Relaxed structures: Ga4Al3P3As4

One point defect at a time was put into Ga4Al3P3As4: Al vacancy (site 3 of 3); As-on-P antisite (site 3 of 3). The perfect cell has 28 atoms. Its lattice was held, and the atoms relaxed.

A neutral Al vacancy (site 3 of 3) in Ga4Al3P3As4 (Imm2), 28-atom cell, relaxed in r2SCAN (VASP):
27
Lattice="3.9468 3.9478 0 3.9468 -3.9478 0 -1.9734 -1.9739 -19.5086" pbc="T T T"
As 0.001 -1.973 -18.136
As 3.946 -1.975 -18.136
Al 0 0 -16.687
Al 3.947 0 -16.689
As 1.973 -3.947 -15.252
As 1.974 -0.001 -15.252
Ga 1.973 -1.974 -13.794
Ga 1.973 1.974 -13.794
P 0.002 -1.974 -12.459
P 3.944 -1.974 -12.459
Al 0 0 -11.086
Al 3.947 0 -11.086
As 1.973 0.038 -9.656
As 5.92 -0.038 -9.656
Al 1.973 -1.974 -8.269
P 3.917 -1.974 -6.961
P 3.977 1.974 -6.961
Ga 0 0 -5.672
Ga 3.947 0 -5.673
P 1.974 0.004 -4.286
P 5.92 -0.004 -4.286
Ga 1.973 -1.974 -2.972
Ga 1.973 1.974 -2.956
As 3.943 -1.975 -1.511
As 3.951 1.975 -1.511
Ga 0 0 -0.073
Ga 3.947 0 -0.076

A neutral Al vacancy (site 3 of 3) in Ga4Al3P3As4 (Imm2), 28-atom cell, relaxed in PBEsol (VASP):
27
Lattice="3.9446 3.9455 0 3.9446 -3.9455 0 -1.9723 -1.9727 -19.4849" pbc="T T T"
As 0.002 -1.972 -18.121
As 3.943 -1.973 -18.121
Al 0 0 -16.648
Al 3.945 0 -16.649
As 1.972 -3.955 -15.19
As 1.973 0.009 -15.19
Ga 1.972 -1.973 -13.738
Ga 1.972 1.973 -13.698
P 0.024 -1.973 -12.376
P 3.921 -1.973 -12.376
Al 0 0 -10.988
Al 3.945 0 -10.988
As 5.917 -0.218 -9.517
As 1.972 0.218 -9.517
Al 1.972 -1.973 -8.375
P 3.915 -1.973 -7.038
P 3.975 1.973 -7.038
Ga 0 0 -5.736
Ga 3.945 0 -5.735
P 1.972 0.001 -4.347
P 5.917 -0.001 -4.347
Ga 1.972 -1.973 -3.017
Ga 1.972 1.973 -3.01
As 3.943 -1.973 -1.549
As 3.947 1.973 -1.549
Ga 0 0 -0.095
Ga 3.945 0 -0.096

A neutral As-on-P antisite (site 3 of 3) in Ga4Al3P3As4 (Imm2), 28-atom cell, relaxed in r2SCAN (VASP):
28
Lattice="3.9468 3.9478 0 3.9468 -3.9478 0 -1.9734 -1.9739 -19.5086" pbc="T T T"
As 0 -1.974 -18.098
As 3.947 -1.974 -18.123
Al 3.946 -3.941 -16.683
Al 3.947 -0.007 -16.683
As 1.973 -3.948 -15.257
As 1.973 0 -15.259
Ga 1.971 -1.972 -13.825
Ga 1.976 1.972 -13.825
P 0 -1.974 -12.485
P 3.947 -1.974 -12.489
Al 3.942 -3.947 -11.159
Al 3.951 -0.001 -11.159
As 1.973 0 -9.739
As 5.92 0 -9.721
Al 1.973 -1.963 -8.302
Al 1.974 1.963 -8.302
P 3.947 -1.974 -6.974
P 3.947 1.974 -6.973
Ga 3.908 -3.947 -5.637
Ga 3.985 0 -5.637
As 1.973 0 -4.255
P 5.92 0 -4.264
Ga 1.973 -2.02 -2.886
Ga 5.92 -1.928 -2.886
As 3.947 -1.974 -1.46
As 3.947 1.974 -1.46
Ga 0.015 0 -0.035
Ga 3.932 0 -0.035

A neutral As-on-P antisite (site 3 of 3) in Ga4Al3P3As4 (Imm2), 28-atom cell, relaxed in PBEsol (VASP):
28
Lattice="3.9446 3.9455 0 3.9446 -3.9455 0 -1.9723 -1.9727 -19.4849" pbc="T T T"
As 0 -1.973 -18.08
As 3.945 -1.973 -18.111
Al 3.944 -3.936 -16.663
Al 3.946 -0.009 -16.663
As 1.972 -3.945 -15.23
As 1.972 0 -15.233
Ga 1.97 -1.971 -13.802
Ga 1.975 1.971 -13.802
P 0 -1.973 -12.472
P 3.945 -1.973 -12.477
Al 3.938 -3.944 -11.147
Al 3.951 -0.001 -11.147
As 1.972 0 -9.727
As 5.917 0 -9.704
Al 1.972 -1.96 -8.285
Al 1.973 1.96 -8.285
P 3.945 -1.973 -6.957
P 3.945 1.973 -6.957
Ga 3.904 -3.945 -5.63
Ga 3.986 0 -5.63
As 1.972 0 -4.253
P 5.917 0 -4.262
Ga 1.972 -2.022 -2.889
Ga 5.917 -1.924 -2.889
As 3.945 -1.973 -1.464
As 3.945 1.973 -1.465
Ga 0.017 0 -0.04
Ga 3.928 0 -0.04
